Tetragonal Ba2Co4Cu2As5 from first principles

The starting structure is that of Sr2Cu6P5 (I4/mmm), with the Cu on one of its sites replaced by Co, Sr replaced by Ba, and P replaced by As.

VASP relaxed the atoms and the lattice in PBE, with PBE PAW potentials (Co, Cu, As, Ba_sv_GW), a 520 eV cutoff, Gaussian smearing of 0.1 eV and 7×7×7 k-points along the computed cell's own vectors. The spins are collinear and spin–orbit coupling is left out, so no moment has an orbital part. An atom's moment is the part within a sphere round it, so the atoms' moments needn't add up to the cell's.

Computing times, on virtual CPUs of a shared Intel Xeon server
Method | k-points | Work | Runs | Total CPU time
PBE (VASP) | 7×7×7 | 1 cell of 13 atoms, relaxed | 6 | 5 h
A total includes any relaxation, mostly from another method's geometry, and further runs for band edges, spin states, other properties or references, whose cells and meshes can differ.

The atoms moved far, or the cell changed much in shape, as it relaxed. So its bonds may not be those of the starting structure. The PBE formation energy is against the pure elements, each relaxed by the same method, and has no fitted corrections. In a test on known compounds, such values lay typically 0.05 eV per atom from measured enthalpies, and over 0.18 in one case of ten. It doesn't show whether the crystal is stable against other compounds.

The crystal is tetragonal (I4/mmm). Its 13-atom cell in POSCAR format:
Ba2Co4Cu2As5
1.0
0 -3.9221 0
-3.9221 0 0
1.961 -1.961 -15.7321
Co Cu As Ba
4 2 5 2
Direct
0.4574 0.0426 0.0852
0.9574 0.5426 0.0852
0.5426 0.9574 0.9148
0.0426 0.4574 0.9148
0.75 0.75 0.5
0.25 0.25 0.5
0.5 0.5 0
0.9174 0.0826 0.1651
0.0826 0.9174 0.8349
0.7961 0.2039 0.4077
0.2039 0.7961 0.5923
0.6458 0.3542 0.7084
0.3542 0.6458 0.2916

Spin moments in μB, in the same order of atoms:
PBE: 0.00 0.00 0.00 0.00 0.00 0.00 0.00 0.00 0.00 0.00 0.00 0.00 0.00

Net spin moment of the 13-atom cell: PBE gives 0.00 μB
Formation energy: PBE gives −0.446 eV/atom
Volume: PBE gives 18.62 Å³ per atom

In PBE the state given has no atom with a moment of 0.1 μB or more, and no gap or one of under 0.1 eV. Its spins started with sizes of 2.5 μB on Co. The crystal was first relaxed from a start with parallel spins, and two other patterns of signs were then tried at that geometry. Both ended with much the same moments as the first. An order that wasn't tried may lie lower. The relaxation kept the symmetry of the atoms and their starting spins. Any distortions of under 0.02 Å were then averaged out.